Computed properties of MgYAl4 (Immm)

The starting structure is a calculated one from the Alexandria database (agm005760209).

How was it computed?
Structure relaxed by PBEsol in our DFT code. Relaxed separately: the machine-learned potential SevenNet-l3i5.

Computing times, on virtual CPUs of a shared AMD EPYC server
Method | k-points | One run
PBEsol (our DFT code) | 10×10×10 | 36 s on 1 CPU
r2SCAN+rVV10 (VASP) | 10×10×10 | not given
HSE06 (our DFT code) | 8×8×8 | 62 s on 4 CPUs
HSEsol+SOC (our DFT code) | 8×8×8 | 3.2 min on 16 CPUs
SevenNet-l3i5 | n/a | under 1 s on 1 CPU
One run is the wall time to compute the 6-atom cell from scratch, at fixed geometry with those k-points, plus any analysis of its bands, orbitals and charges, which differs between methods.

The plasma energy is the unscreened one, from the bands' slopes on the Fermi surface, which was sampled on a fine grid of its own, and not on the k-mesh. It is not the plasmon's energy, which is shifted by transitions between bands. Among metals that have been measured, Drude fits to optical data mostly come within 10% of such values for simple and noble metals. They are up to about 40% lower for transition metals and their compounds, and lower still for strongly correlated ones. The mean over directions is a root mean square. The resistivity is only the part that phonons cause in a perfect, ordered crystal, by the Boltzmann equation with harmonic phonons and no thermal expansion. In tests, half of 74 compounds measured 1.1 to 2 times r2SCAN's value, or 1.2 to 2.1 times PBEsol's, in part from their defects. A quarter measured more, carbides often several times as much, and a few about a third less than was computed. The mean over directions is the inverse of the mean conductivity, and is near a polycrystal's value.

What does the calculation predict?
Property | Method and value
Formation energy (eV/atom) | PBEsol gives −0.274, SevenNet-l3i5 gives −0.264
Volume per atom (Å³) | PBEsol gives 19.47, SevenNet-l3i5 gives 19.81
Resistivity from phonons at 300 K (mean over directions), in μΩ cm | PBEsol gives 15.8
Drude plasma energy (mean over directions), in eV | PBEsol gives 4.77

It has no band gap in PBEsol, and the states at the Fermi level are mainly Al p and Y d. It has none in HSE06 or HSEsol+SOC either.

What is known of its stability?
At 0 K, PBEsol finds no imaginary vibration in a supercell of 384 atoms, though SevenNet-l3i5 finds it unstable, with imaginary vibration in a supercell of 48 atoms (down to 56i cm⁻¹).

Where are the atoms?
The crystal is orthorhombic (Immm). Its primitive cell in JSON:
{"lattice_angstrom": [[-2.2373, 3.224, 4.0482], [2.2373, -3.224, 4.0482], [2.2373, 3.224, -4.0482]], "species": ["Mg", "Al", "Al", "Al", "Al", "Y"], "fractional": [[0.5, 0.0, 0.5], [0.562, 0.3355, 0.2265], [0.438, 0.6645, 0.7735], [0.109, 0.3355, 0.7735], [0.891, 0.6645, 0.2265], [0.0, 0.0, 0.0]]}